Relaxed structures: Tl2ZnZrS4

Biaxial strain was applied to Tl2ZnZrS4 in the (001) plane. Positive strain is tensile. Indices refer to the conventional cell of the ordered crystal (C2/m). The atoms and the rest of the lattice relaxed, so that the only stress is the imposed one.

Tl2ZnZrS4 (C2/m), +1% biaxial strain in the (001) plane, relaxed in PBE (VASP):
{"group": "C2/m", "cell": {"a": 15.178, "b": 3.75, "c": 6.785, "beta": 96.17}, "sites": [["S", "4i", 0.0813, 0.5, 0.8589], ["S", "4i", 0.1029, 0, 0.394], ["Tl", "4i", 0.2331, 0, 0.7606], ["Zn", "2a", 0, 0, 0], ["Zr", "2d", 0, 0.5, 0.5]]}

Tl2ZnZrS4 (C2/m), +2% biaxial strain in the (001) plane, relaxed in PBE (VASP):
{"group": "C2/m", "cell": {"a": 15.329, "b": 3.788, "c": 6.713, "beta": 95.95}, "sites": [["S", "4i", 0.0818, 0.5, 0.86], ["S", "4i", 0.1008, 0, 0.3897], ["Tl", "4i", 0.2295, 0, 0.7583], ["Zn", "2a", 0, 0, 0], ["Zr", "2d", 0, 0.5, 0.5]]}

Tl2ZnZrS4 (C2/m), +3% biaxial strain in the (001) plane, relaxed in PBE (VASP):
{"group": "C2/m", "cell": {"a": 15.48, "b": 3.825, "c": 6.645, "beta": 95.77}, "sites": [["S", "4i", 0.0822, 0.5, 0.861], ["S", "4i", 0.0986, 0, 0.3854], ["Tl", "4i", 0.2258, 0, 0.756], ["Zn", "2a", 0, 0, 0], ["Zr", "2d", 0, 0.5, 0.5]]}

Tl2ZnZrS4 (C2/m), +3% biaxial strain in the (001) plane, other dimensions held, relaxed in PBE (VASP):
{"group": "C2/m", "cell": {"a": 15.479, "b": 3.825, "c": 6.864, "beta": 96.61}, "sites": [["S", "4i", 0.0788, 0.5, 0.8587], ["S", "4i", 0.1, 0, 0.3974], ["Tl", "4i", 0.2247, 0, 0.7593], ["Zn", "2a", 0, 0, 0], ["Zr", "2d", 0, 0.5, 0.5]]}
